Relaxed structures: SnScSbS4

In SnScSbS4, a fraction x of the Sn atoms was replaced by Ge. Every composition used one cell of 14 atoms with 2 of these sites, and the atoms and the lattice relaxed.

SnScSbS4 (F222), relaxed in PBEsol (VASP):
{"group": "F222", "cell": {"a": 7.69, "b": 7.696, "c": 10.834}, "sites": [["S", "8g", 0, 0, 0.2687], ["S", "8h", 0.25, 0.25, 0.0028], ["Sb", "4c", 0.25, 0.25, 0.25], ["Sc", "4b", 0, 0, 0.5], ["Sn", "4a", 0, 0, 0]]}

GeScSbS4 (F222), relaxed in PBEsol (VASP):
{"group": "F222", "cell": {"a": 7.514, "b": 7.517, "c": 10.549}, "sites": [["Ge", "4a", 0, 0, 0], ["S", "8g", 0, 0, 0.2601], ["S", "8h", 0.25, 0.25, 0.5033], ["Sb", "4c", 0.25, 0.25, 0.25], ["Sc", "4b", 0, 0, 0.5]]}
